Relaxed structures: Pb3SnS3Se

In Pb3SnS3Se, every Pb atom was replaced by Ge or Cd. Each began in the structure of Pb3SnS3Se, and the atoms and the lattice relaxed within its symmetry.

Ge3SnS3Se (R3m), relaxed in HSE06 (doubtful: it relaxed to a cell whose proportions differ from the given one's by over 8%):
{"group": "R3m", "cell": {"a": 3.86, "c": 42.244}, "sites": [["Ge", "3a", 0, 0, 0.1175], ["Ge", "3a", 0, 0, 0.3721], ["Ge", "3a", 0, 0, 0.6213], ["S", "3a", 0, 0, 0.2592], ["S", "3a", 0, 0, 0.5002], ["S", "3a", 0, 0, 0.7552], ["Se", "3a", 0, 0, 0.0061], ["Sn", "3a", 0, 0, 0.8684]]}

Cd3SnS3Se (R3m), relaxed in r2SCAN:
{"group": "R3m", "cell": {"a": 3.968, "c": 38.698}, "sites": [["Cd", "3a", 0, 0, 0.1232], ["Cd", "3a", 0, 0, 0.3773], ["Cd", "3a", 0, 0, 0.6253], ["S", "3a", 0, 0, 0.2524], ["S", "3a", 0, 0, 0.496], ["S", "3a", 0, 0, 0.7506], ["Se", "3a", 0, 0, 0.001], ["Sn", "3a", 0, 0, 0.8742]]}

Cd3SnS3Se (R3m), relaxed in HISS:
{"group": "R3m", "cell": {"a": 3.956, "c": 38.588}, "sites": [["Cd", "3a", 0, 0, 0.1233], ["Cd", "3a", 0, 0, 0.3773], ["Cd", "3a", 0, 0, 0.6253], ["S", "3a", 0, 0, 0.2526], ["S", "3a", 0, 0, 0.4958], ["S", "3a", 0, 0, 0.7505], ["Se", "3a", 0, 0, 0.0011], ["Sn", "3a", 0, 0, 0.8742]]}

Cd3SnS3Se (R3m), relaxed in HSE06:
{"group": "R3m", "cell": {"a": 3.969, "c": 38.689}, "sites": [["Cd", "3a", 0, 0, 0.3748], ["Cd", "3a", 0, 0, 0.6227], ["Cd", "3a", 0, 0, 0.8767], ["S", "3a", 0, 0, 0.2495], ["S", "3a", 0, 0, 0.5041], ["S", "3a", 0, 0, 0.7475], ["Se", "3a", 0, 0, 0.999], ["Sn", "3a", 0, 0, 0.1258]]}

Cd3SnS3Se (R3m), held on the lattice of Pb3SnS3Se, relaxed in PBEsol:
{"group": "R3m", "cell": {"a": 4.179, "c": 40.964}, "sites": [["Cd", "3a", 0, 0, 0.3839], ["Cd", "3a", 0, 0, 0.6321], ["Cd", "3a", 0, 0, 0.8861], ["S", "3a", 0, 0, 0.2409], ["S", "3a", 0, 0, 0.4964], ["S", "3a", 0, 0, 0.7387], ["Se", "3a", 0, 0, 0.9919], ["Sn", "3a", 0, 0, 0.1301]]}

Cd3SnS3Se (R3m), held on the lattice of Pb3SnS3Se, relaxed in HSE06:
{"group": "R3m", "cell": {"a": 4.229, "c": 41.455}, "sites": [["Cd", "3a", 0, 0, 0.3863], ["Cd", "3a", 0, 0, 0.634], ["Cd", "3a", 0, 0, 0.8885], ["S", "3a", 0, 0, 0.2391], ["S", "3a", 0, 0, 0.4947], ["S", "3a", 0, 0, 0.7369], ["Se", "3a", 0, 0, 0.9897], ["Sn", "3a", 0, 0, 0.1308]]}
